Crystal record: NaLiTeSe (P3m1)

This crystal was modelled from NaLiS2 (P3m1; itself made from NaS by substitution) by replacing S by Te, then making a 2 + 2 superlattice of Te and Se (0001) planes.

How was it computed?
We optimised the atoms and lattice with plane-wave PBEsol, keeping the symmetry. We then ran the hybrid HSE03 on the result. For comparison we relaxed it with the machine-learned potential PET-OMAD-S and r2SCAN.

Computing times, on virtual CPUs of a shared Intel Xeon (Granite Rapids) server
Method | k-points | One run
PBEsol | 9×9×3 | 73 s on 1 CPU
r2SCAN | 9×9×3 | 76 s on 1 CPU
HSE03 | 5×5×2 | 3.7 min on 1 CPU
PET-OMAD-S | n/a | under 1 s on 1 CPU
One run is the wall time to compute the 8-atom cell from scratch, at fixed geometry with those k-points, plus any analysis of its bands, orbitals and charges, which differs between methods.

A machine-learned potential finds that this structure, once disturbed, distorts and gains at least 19 meV per atom. Spin-orbit coupling is left out of the properties listed below, though the crystal holds Te.

What does the calculation predict?
Property | Method and value
Band gap (eV) | PBEsol gives 0.00, HSE03 gives 0.62, r2SCAN gives 0.37
Formation energy (eV/atom) | PBEsol gives −0.705, PET-OMAD-S gives −0.717, r2SCAN gives −0.866
Volume per atom (Å³) | PBEsol gives 25.04, PET-OMAD-S gives 24.85, r2SCAN gives 26.00
Harmonic-mean electron mass (m_e) | r2SCAN gives 0.261
Harmonic-mean hole mass (m_e) | r2SCAN gives 0.55

It has no band gap in PBEsol.

What is known of its stability?
At 0 K, PBEsol finds it unstable, with imaginary vibration at the zone centre (down to 51i cm⁻¹).

Where are the atoms?
The crystal is trigonal (P3m1). Its primitive cell in extended XYZ format, in Å:
8
Lattice="4.609 0 0 -2.3045 3.9916 0 0 0 10.8873" pbc="T T T"
Li 0 0 5.577
Li 2.305 1.331 8.12
Na 0 0 10.672
Na 0 2.661 2.796
Se 0 2.661 6.848
Se 0 2.661 9.293
Te 2.305 1.331 1.41
Te 2.305 1.331 4.278